Trigonal Pb4Cd2SnTe7 from first principles

The starting structure is that of PbTe (Fm-3m), with 2/7 of the Pb replaced by Cd and 1/7 of the Pb replaced by Sn in one ordered arrangement.

Method
Structure relaxed by PBEsol in a DFT program. Also run on that structure: the hybrid HSE06. Relaxed separately: the machine-learned potential MACE-MPA-0 and r2SCAN.

Computing times, on virtual CPUs of a shared Intel Xeon server
Method | k-points | One run
PBEsol | 8×8×8 | 2.8 min on 6 CPUs
r2SCAN | 8×8×8 | 3.9 min on 4 CPUs
HSE06 | 4×4×4 | 2.3 min on 8 CPUs
HISS | 4×4×4 | 2.3 min on 8 CPUs
MACE-MPA-0 | n/a | under 1 s on 1 CPU
One run is the wall time to compute the 14-atom cell from scratch, at fixed geometry with those k-points, plus any analysis of its bands, orbitals and charges, which differs between methods.

Spin-orbit coupling is left out of the properties listed below, though the crystal holds Pb and Te.

Structure
The crystal is trigonal (R3m). Its primitive cell in POSCAR format:
Pb4Cd2SnTe7
1.0
2.2277 3.8584 0
-2.2277 3.8584 0
0 -2.5723 25.3542
Cd Sn Te Pb
2 1 7 4
Direct
0.9275 0.9275 0.7825
0.5014 0.5014 0.5042
0.356 0.356 0.0681
0.9992 0.9992 0.9976
0.282 0.282 0.8461
0.5731 0.5731 0.7194
0.8559 0.8559 0.5676
0.1469 0.1469 0.4408
0.4299 0.4299 0.2897
0.713 0.713 0.139
0.6407 0.6407 0.9222
0.2145 0.2145 0.6434
0.7882 0.7882 0.3646
0.0716 0.0716 0.2147

Cd has 6 Te at 3.03 to 3.04 Å; Sn has 6 Te at 3.13 to 3.14 Å.

Properties
Method | Band gap (eV) | Formation energy (eV/atom) | Volume per atom (Å³) | Bulk modulus (GPa)
PBEsol | 0.02 | −0.326 | 31.13 | n/a
HSE06 | 0.36 | n/a | n/a | n/a
MACE-MPA-0 | n/a | −0.379 | 32.99 | 40
r2SCAN | 0.28 | −0.439 | 32.47 | n/a

Stability
At 0 K, MACE-MPA-0 finds no imaginary vibration in a supercell of 56 atoms.